Relaxed structures: SnGe2Te3

In SnGe2Te3, a fraction x of the Te atoms was replaced by S. Every composition used one cell of 12 atoms with 6 of these sites, and the atoms and the lattice relaxed.

SnGe2Te3 (P21/m), relaxed in PBEsol (VASP):
{"group": "P2_1/m", "cell": {"a": 6.323, "b": 4.133, "c": 13.205, "beta": 97.41}, "sites": [["Ge", "2e", 0.1631, 0.25, 0.4217], ["Ge", "2e", 0.4831, 0.25, 0.0788], ["Sn", "2e", 0.0083, 0.75, 0.258], ["Te", "2e", 0.0785, 0.75, 0.8969], ["Te", "2e", 0.2696, 0.75, 0.5588], ["Te", "2e", 0.4602, 0.75, 0.2169]]}

SnGe2S3 (P21/m), relaxed in PBEsol (VASP):
{"group": "P2_1/m", "cell": {"a": 5.553, "b": 3.724, "c": 12.789, "beta": 96.15}, "sites": [["Ge", "2e", 0.1891, 0.25, 0.4287], ["Ge", "2e", 0.4821, 0.25, 0.0854], ["S", "2e", 0.0803, 0.75, 0.8905], ["S", "2e", 0.2526, 0.75, 0.552], ["S", "2e", 0.4544, 0.75, 0.2067], ["Sn", "2e", 0.0163, 0.25, 0.7515]]}
